Orthorhombic Cd3HgSTe3 from first principles

Cd3HgSTe3 was derived from Cd3HgSeTe3 (R3m; itself made from CdTe by substitution) by replacing Se by S, then rearranging the Cd and Hg atoms into a pattern of space group Ima2.

How was it computed?
GPAW relaxed the cell in LDA, with GPAW's LDA PAW data sets, plane waves to 550 eV, Gaussian smearing of 0.02 eV. That geometry also served for r2SCAN (VASP). A copy was also relaxed with the machine-learned potential MACE-MPA-0.

Computing times, on virtual CPUs of a shared server
Method | k-points | One run
LDA (GPAW) | 3×3×3 | 3.9 min on 6 CPUs
r2SCAN (VASP) | 3×3×3 | not given
MACE-MPA-0 | n/a | under 1 s on 1 CPU
One run is the wall time to compute the 16-atom cell from scratch, at fixed geometry with those k-points, plus any analysis of its bands, orbitals and charges, which differs between methods.

Spin-orbit coupling is left out of the properties listed below, though the crystal holds Hg and Te. The formation energy's elemental references include the S8 molecule.

What does the calculation predict?
Property | LDA | MACE-MPA-0 | r2SCAN
Band gap (eV) | 0.12 | n/a | 0.70
Formation energy (eV/atom) | −0.353 | −0.420 | n/a
Volume per atom (Å³) | 30.36 | 33.87 | n/a
Bulk modulus (GPa) | n/a | 36 | n/a

The LDA gap is so narrow that the bands may be crossed or inverted.

What is known of its stability?
At 0 K, MACE-MPA-0 finds no imaginary vibration at the zone centre.

Where are the atoms?
data_Cd3HgSTe3
_symmetry_space_group_name_H-M 'Ima2'
_symmetry_Int_Tables_number 46
_cell_length_a 8.844
_cell_length_b 8.808
_cell_length_c 12.47
_cell_angle_alpha 90
_cell_angle_beta 90
_cell_angle_gamma 90
loop_
_atom_site_label
_atom_site_fract_x
_atom_site_fract_y
_atom_site_fract_z
S1 0.25 0.2475 0.1284
Cd1 0.0187 0.2478 0.0098
Cd2 0.25 0.4847 0.244
Hg1 0.25 0.004 0.2468
Te1 0.25 0.7458 0.1225
Te2 0 0 0.3795
Te3 0 0 0.8758